Crystal record: Ca3ZnO4 (I4/mmm)

Ca3ZnO4 was built from Mg3ZnO4 (I4/mmm; itself made from MgO by substitution) by replacing Mg by Ca.

How was it computed?
The geometry is from r2SCAN (our DFT code, 500 eV cutoff) under symmetry constraints. Single-point runs followed with the hybrid HSE06 (our DFT code). Values from PBEsol (our DFT code) follow a separate relaxation.

Computing times, on virtual CPUs of a shared AMD EPYC server
Method | k-points | One run
r2SCAN (our DFT code) | 12×12×12 | 74 s on 1 CPU
r2SCAN (GPAW) | 12×12×12 | not given
PBEsol (our DFT code) | 12×12×12 | 54 s on 1 CPU
rSCAN (VASP) | 12×12×12 | not given
TASK (VASP) | 12×12×12 | not given
HSE06 (our DFT code) | 7×7×7 | 34 s on 4 CPUs
DD-PBE0 (our DFT code) | 7×7×7 | 37 s on 4 CPUs
RPA@r2SCAN (VASP) | n/a | not given
HSE06+BSE (VASP) | 7×7×7 | not given
One run is the wall time to compute the 8-atom cell from scratch, at fixed geometry with those k-points, plus any analysis of its bands, orbitals and charges, which differs between methods. One run of DD-PBE0 (our DFT code) leaves out the run for its permittivity. The time of a method with +BSE in its name includes its semilocal bands and screening, but not the run whose gap it borrows. The RPA's time for a cell covers about twenty starts of its program, on the primitive cell and several k-meshes, which count as one run.

A machine-learned potential finds that this structure, once disturbed, distorts and gains at least 9 meV per atom.

What does the calculation predict?
Property | r2SCAN | HSE06 | PBEsol
Band gap (eV) | 3.26 | 4.21 | 2.64
Formation energy (eV/atom) | −2.743 | n/a | −2.578
Volume per atom (Å³) | 12.77 | n/a | 12.59
Bulk modulus (GPa) | n/a | n/a | 125
Harmonic-mean electron mass (m_e) | 0.388 | n/a | 0.367
Shear modulus (GPa) | n/a | n/a | 76

In r2SCAN the gap is indirect; the valence edge is mainly O p. Excitons were added by the Bethe-Salpeter equation (HSE06+BSE, in VASP), on r2SCAN bands moved rigidly to the gap of HSE06. The equation's k-mesh and limited bands can put its refractive index 5% off, or 10% near the absorption edge. HSE06's gap is often 1 to 3 eV too narrow in a wide-gap crystal, and about 1 eV in a thin film, which puts the excitons too low by as much, and an index up to 15% too high. In HSE06+BSE, the mean refractive index at 589 nm is 2.04.

What is known of its stability?
At 0 K, PBEsol finds it unstable, with imaginary vibration at the zone centre (down to 132i cm⁻¹). The RPA's numerical error is about 5 meV per atom in a crystal with a clear gap and 15 in one without, or at times three times that, so it doesn't resolve smaller differences. In RPA@r2SCAN (VASP), at the r2SCAN geometry, this crystal's formation energy from the elements is −2.787 eV/atom.

Where are the atoms?
The crystal is tetragonal (I4/mmm). Its primitive cell in fractional coordinates:
a, b, c = 5.676, 5.676, 5.676 Å; α, β, γ = 130.9°, 130.9°, 71.97°
O 0 0.5 0.5
O 0.2325 0.2325 0
O 0.5 0 0.5
O 0.7675 0.7675 0
Ca 0.75 0.25 0.5
Ca 0.25 0.75 0.5
Ca 0.5 0.5 0
Zn 0 0 0

Ca has 6 O at 2.30 to 2.46 Å; Zn has 6 O at 2.14 to 2.36 Å.